Relaxed structures: CuInSe2

In CuInSe2, one In atom in 8 was replaced by Sb, Te or Bi. All runs used one cell of 32 atoms, in which the atoms and the lattice relaxed.

Sb substituting for In in CuInSe2 (I-42d), 1 in 8, relaxed in r2SCAN:
{"group": "I-4", "cell": {"a": 8.248, "c": 23.408}, "sites": [["Cu", "4e", 0, 0, 0.2475], ["Cu", "4f", 0, 0.5, 0.0009], ["Cu", "8g", 0.2473, 0.2481, 0.3742], ["In", "2b", 0, 0, 0.5], ["In", "2c", 0, 0.5, 0.25], ["In", "2d", 0, 0.5, 0.75], ["In", "8g", 0.2459, 0.2482, 0.6263], ["Sb", "2a", 0, 0, 0], ["Se", "8g", 0.0138, 0.7626, 0.1867], ["Se", "8g", 0.0138, 0.2638, 0.4373], ["Se", "8g", 0.015, 0.2787, 0.9335], ["Se", "8g", 0.0158, 0.7677, 0.6896]]}

Sb substituting for In in CuInSe2 (I-42d), 1 in 8, relaxed in PBEsol:
{"group": "I-4", "cell": {"a": 8.192, "c": 23.23}, "sites": [["Cu", "4e", 0, 0, 0.2478], ["Cu", "4f", 0, 0.5, 0.0015], ["Cu", "8g", 0.2478, 0.2483, 0.3742], ["In", "2b", 0, 0, 0.5], ["In", "2c", 0, 0.5, 0.25], ["In", "2d", 0, 0.5, 0.75], ["In", "8g", 0.2464, 0.2484, 0.6262], ["Sb", "2a", 0, 0, 0], ["Se", "8g", 0.0162, 0.7653, 0.1868], ["Se", "8g", 0.0162, 0.2656, 0.4371], ["Se", "8g", 0.0169, 0.2808, 0.934], ["Se", "8g", 0.0179, 0.7694, 0.6893]]}

Te substituting for In in CuInSe2 (I-42d), 1 in 8, relaxed in r2SCAN:
32
Lattice="5.8309 5.8131 0.0119 -5.8382 5.8204 -0.0218 0.0303 5.8069 11.7067" pbc="T T T"
Cu -0.066 5.94 0.046
In -2.851 8.697 0.042
Se 1.053 10.091 1.206
Se 1.314 4.412 1.411
Se -1.35 7.237 1.54
Se 4.522 7.326 1.472
Cu -0.02 8.712 2.827
Cu 0.095 2.938 2.877
In 2.909 5.829 2.921
Te -3.343 5.301 3.305
Se -4.377 7.547 4.427
Se 1.491 7.487 4.378
Se -1.433 10.06 4.357
Se -1.218 4.05 4.553
In 0.092 5.871 5.887
Cu 2.984 8.691 5.908
Cu -2.86 8.789 5.85
In -0.02 11.687 5.864
Se -1.585 7.303 7.307
Se -4.156 10.2 7.337
Se 1.633 10.194 7.269
Se -1.632 13.071 7.394
Cu 2.907 11.645 8.719
In 0.039 8.761 8.787
Cu -2.907 11.619 8.844
In 0.017 14.568 8.786
Se 4.33 10.359 10.194
Se 1.465 12.899 10.203
Se 1.481 7.142 10.26
Se -1.417 10.365 10.267
Cu -0.085 5.889 11.601
In -2.904 8.708 11.64

Te substituting for In in CuInSe2 (I-42d), 1 in 8, relaxed in PBEsol:
32
Lattice="5.7743 5.7672 0.0211 -5.7958 5.7886 -0.0135 0.0241 5.7856 11.621" pbc="T T T"
Cu -0.096 5.895 0.075
In -2.839 8.629 0.07
Se 1.008 9.989 1.195
Se 1.277 4.39 1.396
Se 4.513 7.261 1.469
Se -1.355 7.166 1.602
Cu 0.096 2.917 2.84
In 2.88 5.786 2.912
Cu -0.01 8.657 2.854
Te -3.344 5.303 3.252
Se -1.416 9.98 4.34
Se 1.481 7.469 4.358
Se -4.338 7.568 4.406
Se -1.232 4.029 4.472
In 0.061 5.847 5.84
Cu -2.83 8.761 5.833
In -0.015 11.631 5.826
Cu 2.959 8.651 5.859
Se 1.644 10.135 7.215
Se -1.614 7.268 7.273
Se -4.12 10.158 7.283
Se -1.653 13.002 7.339
In 0.036 8.72 8.728
Cu 2.858 11.57 8.683
In 0.001 14.479 8.737
Cu -2.898 11.561 8.781
Se 4.28 10.308 10.135
Se 1.466 7.079 10.188
Se -1.416 10.342 10.195
Se 1.421 12.79 10.154
Cu -0.09 5.858 11.517
In -2.873 8.652 11.549

Bi substituting for In in CuInSe2 (I-42d), 1 in 8, relaxed in r2SCAN:
{"group": "I-4", "cell": {"a": 8.256, "c": 23.45}, "sites": [["Bi", "2a", 0, 0, 0], ["Cu", "4e", 0, 0, 0.2468], ["Cu", "4f", 0, 0.5, 0.0009], ["Cu", "8g", 0.2456, 0.2477, 0.3737], ["In", "2b", 0, 0, 0.5], ["In", "2c", 0, 0.5, 0.25], ["In", "2d", 0, 0.5, 0.75], ["In", "8g", 0.2449, 0.2473, 0.6267], ["Se", "8g", 0.0136, 0.7619, 0.1866], ["Se", "8g", 0.0137, 0.2638, 0.4374], ["Se", "8g", 0.0149, 0.2815, 0.9321], ["Se", "8g", 0.0159, 0.7686, 0.6902]]}

Bi substituting for In in CuInSe2 (I-42d), 1 in 8, relaxed in PBEsol:
{"group": "I-4", "cell": {"a": 8.198, "c": 23.283}, "sites": [["Bi", "2a", 0, 0, 0], ["Cu", "4e", 0, 0, 0.2469], ["Cu", "4f", 0, 0.5, 0.0014], ["Cu", "8g", 0.2456, 0.2474, 0.3737], ["In", "2b", 0, 0, 0.5], ["In", "2c", 0, 0.5, 0.25], ["In", "2d", 0, 0.5, 0.75], ["In", "8g", 0.2456, 0.2476, 0.6266], ["Se", "8g", 0.0161, 0.2659, 0.4373], ["Se", "8g", 0.0162, 0.7644, 0.1866], ["Se", "8g", 0.0171, 0.284, 0.9324], ["Se", "8g", 0.0177, 0.7706, 0.69]]}
